Relaxed structures: FeCo2NiSi8

In FeCo2NiSi8 at 4 GPa, every Si atom was replaced by Al or Ge. Each began in the structure of FeCo2NiSi8, and the atoms and the lattice relaxed at 4 GPa within its symmetry.

FeCo2NiSi8 (P4/mmm), at 4 GPa, relaxed in r2SCAN (GPAW):
{"group": "P4/mmm", "cell": {"a": 5.31, "c": 5.311}, "sites": [["Co", "2e", 0, 0.5, 0.5], ["Fe", "1c", 0.5, 0.5, 0], ["Ni", "1a", 0, 0, 0], ["Si", "8r", 0.2528, 0.2528, 0.2513]]}

FeCo2NiAl8 (P4/mmm), at 4 GPa, relaxed in PBEsol (VASP):
{"group": "P4/mmm", "cell": {"a": 5.569, "c": 5.557}, "sites": [["Al", "8r", 0.2513, 0.2513, 0.2516], ["Co", "2e", 0, 0.5, 0.5], ["Fe", "1c", 0.5, 0.5, 0], ["Ni", "1a", 0, 0, 0]]}

FeCo2NiGe8 (P4/mmm), at 4 GPa, relaxed in PBEsol (VASP):
{"group": "P4/mmm", "cell": {"a": 5.555, "c": 5.559}, "sites": [["Co", "2e", 0, 0.5, 0.5], ["Fe", "1c", 0.5, 0.5, 0], ["Ge", "8r", 0.2519, 0.2519, 0.2518], ["Ni", "1a", 0, 0, 0]]}

FeCo2NiGe8 (P4/mmm), at 4 GPa, relaxed in r2SCAN (GPAW):
{"group": "P4/mmm", "cell": {"a": 5.565, "c": 5.577}, "sites": [["Co", "2e", 0, 0.5, 0.5], ["Fe", "1c", 0.5, 0.5, 0], ["Ge", "8r", 0.2517, 0.2517, 0.2518], ["Ni", "1a", 0, 0, 0]]}
